Cd3Ga2 (P-3m1)

This crystal was modelled from Ag3Al2 (P-3m1) by replacing Al by Ga, then replacing Ag by Cd.

How was it computed?
We optimised the atoms and lattice with plane-wave PBEsol in our DFT code, keeping the symmetry. For comparison we relaxed it with the hybrid HSE06 (our DFT code), the hybrid HISS+SOC (our DFT code) and the machine-learned potential PET-OMat-S.

Computing times, on virtual CPUs of a shared AMD EPYC server
Method | k-points | One run
PBEsol (our DFT code) | 9×9×6 | 31 s on 1 CPU
r2SCAN (GPAW) | 9×9×6 | not given
MS-B86bl (VASP) | 9×9×6 | not given
HSE06 (our DFT code) | 7×7×5 | 33 s on 4 CPUs
HISS+SOC (our DFT code) | 7×7×5 | 1.9 min on 12 CPUs
PET-OMat-S | n/a | under 1 s on 1 CPU
One run is the wall time to compute the 5-atom cell from scratch, at fixed geometry with those k-points, plus any analysis of its bands, orbitals and charges, which differs between methods.

A machine-learned potential finds that this structure, once disturbed, distorts and gains at least 8 meV per atom. HSE06 tends to make a metal's bands too wide and its moments too large, so a GGA is often nearer to measurement. HISS+SOC tends to make a metal's bands too wide and its moments too large, so a GGA is often nearer to measurement. HISS is a doubly range-separated hybrid on PBE, with exact exchange only at middle range. The density of states is a broadened average over interpolated bands, and can be 20% or more from the value at the Fermi level itself.

Where are the atoms?
The crystal is trigonal, P-3m1 (No. 164), with a = 4.508 Å, c = 6.184 Å. Its sites are Ga 2d (2/3, 1/3, 0.178); Cd 1a (0, 0, 0), 2d (1/3, 2/3, 0.362).

What does the calculation predict?
Formation energy (eV/atom): PBEsol gives 0.117, HSE06 gives 0.119, PET-OMat-S gives 0.072
Volume per atom (Å³): PBEsol gives 21.77, HSE06 gives 22.99, HISS+SOC gives 22.62, PET-OMat-S gives 23.81
Density of states at E_F (states/eV per atom): PBEsol gives 0.33, HSE06 gives 0.26, HISS+SOC gives 0.25
Highest phonon at Γ (cm⁻¹): PBEsol gives 143, HSE06 gives 137, HISS+SOC gives 142, PET-OMat-S gives 121

It has no band gap in PBEsol. It has none in HSE06 or HISS+SOC either.

What is known of its stability?
At 0 K, PBEsol finds almost no stiffness against one strain, though PBEsol in the program GPAW finds no imaginary vibration at the zone centre. In PBEsol it is unstable against its elements.